Relaxed structures: Hf2Si

In Hf2Si, one Hf atom in 16 was replaced by Li, Co or Ga. All runs used one cell of 24 atoms, in which the atoms and the lattice relaxed.

Li substituting for Hf in Hf2Si (I4/mcm), 1 in 16, relaxed in r2SCAN:
{"group": "Imm2", "cell": {"a": 9.273, "b": 10.355, "c": 9.237}, "sites": [["Hf", "2a", 0, 0, 0.1566], ["Hf", "2a", 0, 0, 0.8403], ["Hf", "2b", 0, 0.5, 0.8454], ["Hf", "4c", 0.1561, 0, 0.4991], ["Hf", "4c", 0.1582, 0.5, 0.5024], ["Hf", "4d", 0, 0.2499, 0.3412], ["Hf", "4d", 0, 0.2512, 0.6565], ["Hf", "8e", 0.1576, 0.2468, 0.9988], ["Li", "2b", 0, 0.5, 0.1649], ["Si", "8e", 0.2485, 0.3751, 0.7511], ["Si", "8e", 0.2492, 0.3743, 0.2487]]}

Li substituting for Hf in Hf2Si (I4/mcm), 1 in 16, relaxed in PBEsol:
{"group": "Imm2", "cell": {"a": 9.184, "b": 10.305, "c": 9.18}, "sites": [["Hf", "2a", 0, 0, 0.1567], ["Hf", "2a", 0, 0, 0.8402], ["Hf", "2b", 0, 0.5, 0.8459], ["Hf", "4c", 0.1568, 0, 0.4988], ["Hf", "4c", 0.1586, 0.5, 0.502], ["Hf", "4d", 0, 0.2493, 0.3416], ["Hf", "4d", 0, 0.2511, 0.656], ["Hf", "8e", 0.1578, 0.247, 0.9989], ["Li", "2b", 0, 0.5, 0.166], ["Si", "8e", 0.2484, 0.3751, 0.7509], ["Si", "8e", 0.2491, 0.3745, 0.2489]]}

Co substituting for Hf in Hf2Si (I4/mcm), 1 in 16, spin-polarized, relaxed in r2SCAN:
{"group": "Imm2", "cell": {"a": 9.159, "b": 10.35, "c": 9.201}, "sites": [["Co", "2b", 0, 0.5, 0.1686], ["Hf", "2a", 0, 0, 0.1562], ["Hf", "2a", 0, 0, 0.8388], ["Hf", "2b", 0, 0.5, 0.8568], ["Hf", "4c", 0.1579, 0.5, 0.5006], ["Hf", "4c", 0.1586, 0, 0.4996], ["Hf", "4d", 0, 0.2497, 0.6553], ["Hf", "4d", 0, 0.2521, 0.3393], ["Hf", "8e", 0.1588, 0.2467, 0.999], ["Si", "8e", 0.2453, 0.3769, 0.2477], ["Si", "8e", 0.2481, 0.3758, 0.7508]]}

Co substituting for Hf in Hf2Si (I4/mcm), 1 in 16, spin-polarized, relaxed in PBEsol:
{"group": "Imm2", "cell": {"a": 9.023, "b": 10.32, "c": 9.142}, "sites": [["Co", "2b", 0, 0.5, 0.171], ["Hf", "2a", 0, 0, 0.156], ["Hf", "2a", 0, 0, 0.8378], ["Hf", "2b", 0, 0.5, 0.862], ["Hf", "4c", 0.1579, 0.5, 0.5008], ["Hf", "4c", 0.1606, 0, 0.4996], ["Hf", "4d", 0, 0.2472, 0.6546], ["Hf", "4d", 0, 0.2497, 0.3405], ["Hf", "8e", 0.1594, 0.2453, 0.9982], ["Si", "8e", 0.2411, 0.3786, 0.2468], ["Si", "8e", 0.2471, 0.3762, 0.7506]]}

Ga substituting for Hf in Hf2Si (I4/mcm), 1 in 16, relaxed in r2SCAN:
{"group": "Imm2", "cell": {"a": 9.359, "b": 10.275, "c": 9.187}, "sites": [["Ga", "2b", 0, 0.5, 0.1483], ["Hf", "2a", 0, 0, 0.1585], ["Hf", "2a", 0, 0, 0.8439], ["Hf", "2b", 0, 0.5, 0.8431], ["Hf", "4c", 0.1523, 0, 0.4993], ["Hf", "4c", 0.1574, 0.5, 0.5003], ["Hf", "4d", 0, 0.253, 0.6574], ["Hf", "4d", 0, 0.2539, 0.3385], ["Hf", "8e", 0.1565, 0.2525, 0.0015], ["Si", "8e", 0.2437, 0.1272, 0.7517], ["Si", "8e", 0.25, 0.3753, 0.7506]]}

Ga substituting for Hf in Hf2Si (I4/mcm), 1 in 16, relaxed in PBEsol:
{"group": "Imm2", "cell": {"a": 9.276, "b": 10.224, "c": 9.133}, "sites": [["Ga", "2b", 0, 0.5, 0.1484], ["Hf", "2a", 0, 0, 0.1586], ["Hf", "2a", 0, 0, 0.8442], ["Hf", "2b", 0, 0.5, 0.8425], ["Hf", "4c", 0.1528, 0, 0.4992], ["Hf", "4c", 0.1576, 0.5, 0.5004], ["Hf", "4d", 0, 0.2528, 0.657], ["Hf", "4d", 0, 0.2536, 0.339], ["Hf", "8e", 0.1565, 0.2527, 0.0015], ["Si", "8e", 0.244, 0.127, 0.752], ["Si", "8e", 0.25, 0.3752, 0.7503]]}

Ga substituting for Hf in Hf2Si (I4/mcm), 1 in 16, relaxed in HSE06:
{"group": "Imm2", "cell": {"a": 9.402, "b": 10.29, "c": 9.209}, "sites": [["Ga", "2b", 0, 0.5, 0.1483], ["Hf", "2a", 0, 0, 0.1582], ["Hf", "2a", 0, 0, 0.8438], ["Hf", "2b", 0, 0.5, 0.8437], ["Hf", "4c", 0.1518, 0, 0.4992], ["Hf", "4c", 0.1569, 0.5, 0.5002], ["Hf", "4d", 0, 0.2531, 0.6576], ["Hf", "4d", 0, 0.2541, 0.3386], ["Hf", "8e", 0.1561, 0.2523, 0.0015], ["Si", "8e", 0.2434, 0.1272, 0.7515], ["Si", "8e", 0.25, 0.3753, 0.7507]]}
